Relaxed structures: Pt2AuCu

The amount of Zn in Pt2AuCu was varied, by putting it in place of one Cu atom in cells of 32 and 16 atoms. In each cell the atoms and the lattice relaxed.

Pt2AuCu (P63/mmc), relaxed in AM05 (VASP):
{"group": "P6_3/mmc", "cell": {"a": 2.74, "c": 17.996}, "sites": [["Au", "2c", "1/3", "2/3", 0.25], ["Cu", "2a", 0, 0, 0], ["Pt", "4f", "1/3", "2/3", 0.6153]]}

Pt2AuCu (P63/mmc), relaxed in SG4 (VASP):
{"group": "P6_3/mmc", "cell": {"a": 2.743, "c": 18.013}, "sites": [["Au", "2c", "1/3", "2/3", 0.25], ["Cu", "2a", 0, 0, 0], ["Pt", "4f", "1/3", "2/3", 0.6154]]}

Pt2AuCu (P63/mmc), relaxed in r2SCAN+SOC (our DFT code):
{"group": "P6_3/mmc", "cell": {"a": 2.76, "c": 18.161}, "sites": [["Au", "2c", "1/3", "2/3", 0.25], ["Cu", "2a", 0, 0, 0], ["Pt", "4f", "1/3", "2/3", 0.6145]]}

Pt2AuCu (P63/mmc), relaxed in HSE06 (our DFT code):
{"group": "P6_3/mmc", "cell": {"a": 2.765, "c": 18.149}, "sites": [["Au", "2c", "1/3", "2/3", 0.25], ["Cu", "2a", 0, 0, 0], ["Pt", "4f", "1/3", "2/3", 0.6158]]}

Pt2AuCu (P63/mmc), relaxed in HISS (our DFT code):
{"group": "P6_3/mmc", "cell": {"a": 2.756, "c": 18.158}, "sites": [["Au", "2c", "1/3", "2/3", 0.25], ["Cu", "2a", 0, 0, 0], ["Pt", "4f", "1/3", "2/3", 0.616]]}

Zn substituting for Cu in Pt2AuCu (P63/mmc), 12.5% Zn, relaxed in r2SCAN (our DFT code):
{"group": "P-3m1", "cell": {"a": 5.542, "c": 18.11}, "sites": [["Au", "2d", "1/3", "2/3", 0.749], ["Au", "6i", 0.1667, 0.3334, 0.2503], ["Cu", "1b", 0, 0, 0.5], ["Cu", "3e", 0, 0.5, 0], ["Cu", "3f", 0, 0.5, 0.5], ["Pt", "2d", "1/3", "2/3", 0.1145], ["Pt", "2d", "1/3", "2/3", 0.3858], ["Pt", "6i", 0.1666, 0.3332, 0.6142], ["Pt", "6i", 0.167, 0.334, 0.8857], ["Zn", "1a", 0, 0, 0]]}

Zn substituting for Cu in Pt2AuCu (P63/mmc), 12.5% Zn, relaxed in PBEsol (Quantum ESPRESSO):
{"group": "P-3m1", "cell": {"a": 5.502, "c": 17.94}, "sites": [["Au", "2d", "1/3", "2/3", 0.7491], ["Au", "6i", 0.1667, 0.3334, 0.2503], ["Cu", "1b", 0, 0, 0.5], ["Cu", "3e", 0, 0.5, 0], ["Cu", "3f", 0, 0.5, 0.5], ["Pt", "2d", "1/3", "2/3", 0.1154], ["Pt", "2d", "1/3", "2/3", 0.385], ["Pt", "6i", 0.1666, 0.3332, 0.615], ["Pt", "6i", 0.1671, 0.3341, 0.8846], ["Zn", "1a", 0, 0, 0]]}

Zn substituting for Cu in Pt2AuCu (P63/mmc), 12.5% Zn, relaxed in SG4 (VASP):
{"group": "P-3m1", "cell": {"a": 5.5, "c": 17.955}, "sites": [["Au", "2d", "1/3", "2/3", 0.7492], ["Au", "6i", 0.1667, 0.3334, 0.2503], ["Cu", "1b", 0, 0, 0.5], ["Cu", "3e", 0, 0.5, 0], ["Cu", "3f", 0, 0.5, 0.5], ["Pt", "2d", "1/3", "2/3", 0.1157], ["Pt", "2d", "1/3", "2/3", 0.3847], ["Pt", "6i", 0.1666, 0.3333, 0.6153], ["Pt", "6i", 0.1671, 0.3341, 0.8843], ["Zn", "1a", 0, 0, 0]]}

Zn substituting for Cu in Pt2AuCu (P63/mmc), 12.5% Zn, relaxed in r2SCAN+SOC (our DFT code):
{"group": "P-3m1", "cell": {"a": 5.538, "c": 18.079}, "sites": [["Au", "2d", "1/3", "2/3", 0.749], ["Au", "6i", 0.1667, 0.3334, 0.2503], ["Cu", "1b", 0, 0, 0.5], ["Cu", "3e", 0, 0.5, 0], ["Cu", "3f", 0, 0.5, 0.5], ["Pt", "2d", "1/3", "2/3", 0.1148], ["Pt", "2d", "1/3", "2/3", 0.3855], ["Pt", "6i", 0.1666, 0.3332, 0.6144], ["Pt", "6i", 0.1671, 0.3341, 0.8853], ["Zn", "1a", 0, 0, 0]]}

Zn substituting for Cu in Pt2AuCu (P63/mmc), 12.5% Zn, relaxed in HSE06 (our DFT code):
{"group": "P-3m1", "cell": {"a": 5.533, "c": 18.183}, "sites": [["Au", "2d", "1/3", "2/3", 0.7494], ["Au", "6i", 0.1667, 0.3333, 0.2502], ["Cu", "1b", 0, 0, 0.5], ["Cu", "3e", 0, 0.5, 0], ["Cu", "3f", 0, 0.5, 0.5], ["Pt", "2d", "1/3", "2/3", 0.1158], ["Pt", "2d", "1/3", "2/3", 0.3844], ["Pt", "6i", 0.1667, 0.3333, 0.6156], ["Pt", "6i", 0.1669, 0.3338, 0.8846], ["Zn", "1a", 0, 0, 0]]}

Zn substituting for Cu in Pt2AuCu (P63/mmc), 12.5% Zn, relaxed in HISS (our DFT code):
{"group": "P-3m1", "cell": {"a": 5.516, "c": 18.175}, "sites": [["Au", "2d", "1/3", "2/3", 0.7496], ["Au", "6i", 0.1667, 0.3333, 0.2501], ["Cu", "1b", 0, 0, 0.5], ["Cu", "3e", 0, 0.5, 0], ["Cu", "3f", 0, 0.5, 0.5], ["Pt", "2d", "1/3", "2/3", 0.1159], ["Pt", "2d", "1/3", "2/3", 0.3842], ["Pt", "6i", 0.1667, 0.3334, 0.6158], ["Pt", "6i", 0.1668, 0.3337, 0.8847], ["Zn", "1a", 0, 0, 0]]}

Zn substituting for Cu in Pt2AuCu (P63/mmc), 25% Zn, relaxed in r2SCAN (our DFT code):
16
Lattice="2.7819 0 0 -1.391 2.4092 0 0 0 36.0849" pbc="T T T"
Zn 0 0 0
Pt 1.391 0.803 2.049
Au 0 1.606 4.538
Pt 1.391 0.803 6.985
Cu 0 0 9.047
Pt 0 1.606 11.102
Au 1.391 0.803 13.544
Pt 0 1.606 15.985
Cu 0 0 18.042
Pt 1.391 0.803 20.1
Au 0 1.606 22.541
Pt 1.391 0.803 24.983
Cu 0 0 27.038
Pt 0 1.606 29.099
Au 1.391 0.803 31.546
Pt 0 1.606 34.035

Zn substituting for Cu in Pt2AuCu (P63/mmc), 25% Zn, relaxed in PBEsol (Quantum ESPRESSO):
16
Lattice="2.7616 0 0 -1.3808 2.3916 0 0 0 35.7441" pbc="T T T"
Zn 0 0 0
Pt 1.381 0.797 2.056
Au 0 1.594 4.495
Pt 1.381 0.797 6.901
Cu 0 0 8.959
Pt 0 1.594 11.011
Au 1.381 0.797 13.415
Pt 0 1.594 15.818
Cu 0 0 17.872
Pt 1.381 0.797 19.926
Au 0 1.594 22.329
Pt 1.381 0.797 24.733
Cu 0 0 26.785
Pt 0 1.594 28.843
Au 1.381 0.797 31.249
Pt 0 1.594 33.688

Zn substituting for Cu in Pt2AuCu (P63/mmc), 25% Zn, relaxed in AM05 (VASP):
16
Lattice="2.7571 0 0 -1.3785 2.3877 0 0 0 35.7684" pbc="T T T"
Zn 0 0 0
Pt 1.379 0.796 2.061
Au 0 1.592 4.496
Pt 1.379 0.796 6.901
Cu 0 0 8.962
Pt 0 1.592 11.019
Au 1.379 0.796 13.423
Pt 0 1.592 15.825
Cu 0 0 17.884
Pt 1.379 0.796 19.943
Au 0 1.592 22.346
Pt 1.379 0.796 24.749
Cu 0 0 26.806
Pt 0 1.592 28.868
Au 1.379 0.796 31.272
Pt 0 1.592 33.708

Zn substituting for Cu in Pt2AuCu (P63/mmc), 25% Zn, relaxed in SG4 (VASP):
16
Lattice="2.7601 0 0 -1.3801 2.3903 0 0 0 35.798" pbc="T T T"
Zn 0 0 0
Pt 1.38 0.797 2.067
Au 0 1.594 4.502
Pt 1.38 0.797 6.906
Cu 0 0 8.971
Pt 0 1.594 11.032
Au 1.38 0.797 13.435
Pt 0 1.594 15.837
Cu 0 0 17.899
Pt 1.38 0.797 19.961
Au 0 1.594 22.363
Pt 1.38 0.797 24.766
Cu 0 0 26.827
Pt 0 1.594 28.892
Au 1.38 0.797 31.296
Pt 0 1.594 33.731

Zn substituting for Cu in Pt2AuCu (P63/mmc), 25% Zn, relaxed in r2SCAN+SOC (our DFT code):
16
Lattice="2.7769 0 0 -1.3885 2.4049 0 0 0 36.0995" pbc="T T T"
Zn 0 0 0
Pt 1.388 0.802 2.057
Au 0 1.603 4.539
Pt 1.388 0.802 6.982
Cu 0 0 9.048
Pt 0 1.603 11.11
Au 1.388 0.802 13.549
Pt 0 1.603 15.987
Cu 0 0 18.05
Pt 1.388 0.802 20.113
Au 0 1.603 22.551
Pt 1.388 0.802 24.99
Cu 0 0 27.051
Pt 0 1.603 29.118
Au 1.388 0.802 31.56
Pt 0 1.603 34.043

Zn substituting for Cu in Pt2AuCu (P63/mmc), 25% Zn, relaxed in HSE06 (our DFT code):
16
Lattice="2.7681 0 0 -1.3841 2.3973 0 0 0 36.4563" pbc="T T T"
Zn 0 0 0
Pt 1.384 0.799 2.072
Au 0 1.598 4.563
Pt 1.384 0.799 7.012
Cu 0 0 9.12
Pt 0 1.598 11.226
Au 1.384 0.799 13.674
Pt 0 1.598 16.121
Cu 0 0 18.228
Pt 1.384 0.799 20.335
Au 0 1.598 22.783
Pt 1.384 0.799 25.23
Cu 0 0 27.336
Pt 0 1.598 29.445
Au 1.384 0.799 31.894
Pt 0 1.598 34.384

Zn substituting for Cu in Pt2AuCu (P63/mmc), 25% Zn, relaxed in HISS (our DFT code):
16
Lattice="2.7599 0 0 -1.3799 2.3901 0 0 0 36.4316" pbc="T T T"
Zn 0 0 0
Pt 1.38 0.797 2.063
Au 0 1.593 4.552
Pt 1.38 0.797 6.998
Cu 0 0 9.11
Pt 0 1.593 11.218
Au 1.38 0.797 13.663
Pt 0 1.593 16.106
Cu 0 0 18.216
Pt 1.38 0.797 20.325
Au 0 1.593 22.769
Pt 1.38 0.797 25.213
Cu 0 0 27.322
Pt 0 1.593 29.433
Au 1.38 0.797 31.879
Pt 0 1.593 34.369
